Relaxed structures: Co5Cu

Biaxial strain was applied to Co5Cu in the (010) plane. Positive strain is tensile. Indices refer to the conventional cell of the ordered crystal (P2/m). On the cubic axes of the simpler crystal in which Co and Cu aren't told apart, (010) is of the type {110}. The atoms and the rest of the lattice relaxed, so that the only stress is the imposed one.

Co5Cu (P2/m), -3% biaxial strain in the (010) plane, spin-polarized, relaxed in PBEsol (VASP):
{"group": "P2/m", "cell": {"a": 4.149, "b": 2.514, "c": 5.84, "beta": 90.36}, "sites": [["Co", "1f", 0, 0.5, 0.5], ["Co", "2m", 0.1661, 0, 0.1642], ["Co", "2n", 0.33, 0.5, 0.8382], ["Cu", "1g", 0.5, 0, 0.5]]}

Co5Cu (P2/m), -1.5% biaxial strain in the (010) plane, spin-polarized, relaxed in PBEsol (VASP):
{"group": "P2/m", "cell": {"a": 4.214, "b": 2.481, "c": 5.93, "beta": 90.36}, "sites": [["Co", "1f", 0, 0.5, 0.5], ["Co", "2m", 0.1656, 0, 0.1641], ["Co", "2n", 0.3301, 0.5, 0.8389], ["Cu", "1g", 0.5, 0, 0.5]]}

Co5Cu (P2/m), +1.5% biaxial strain in the (010) plane, spin-polarized, relaxed in PBEsol (VASP):
{"group": "P2/m", "cell": {"a": 4.342, "b": 2.428, "c": 6.111, "beta": 90.36}, "sites": [["Co", "1f", 0, 0.5, 0.5], ["Co", "2m", 0.1649, 0, 0.1634], ["Co", "2n", 0.3304, 0.5, 0.8402], ["Cu", "1g", 0.5, 0, 0.5]]}

Co5Cu (P2/m), +3% biaxial strain in the (010) plane, spin-polarized, relaxed in PBEsol (VASP):
{"group": "P2/m", "cell": {"a": 4.406, "b": 2.407, "c": 6.201, "beta": 90.36}, "sites": [["Co", "1f", 0, 0.5, 0.5], ["Co", "2m", 0.1645, 0, 0.1628], ["Co", "2n", 0.3306, 0.5, 0.8409], ["Cu", "1g", 0.5, 0, 0.5]]}

Co5Cu (P2/m), +3% biaxial strain in the (010) plane, other dimensions held, spin-polarized, relaxed in PBEsol (VASP):
{"group": "P2/m", "cell": {"a": 4.406, "b": 2.453, "c": 6.201, "beta": 90.36}, "sites": [["Co", "1f", 0, 0.5, 0.5], ["Co", "2m", 0.1646, 0, 0.1628], ["Co", "2n", 0.33, 0.5, 0.8411], ["Cu", "1g", 0.5, 0, 0.5]]}
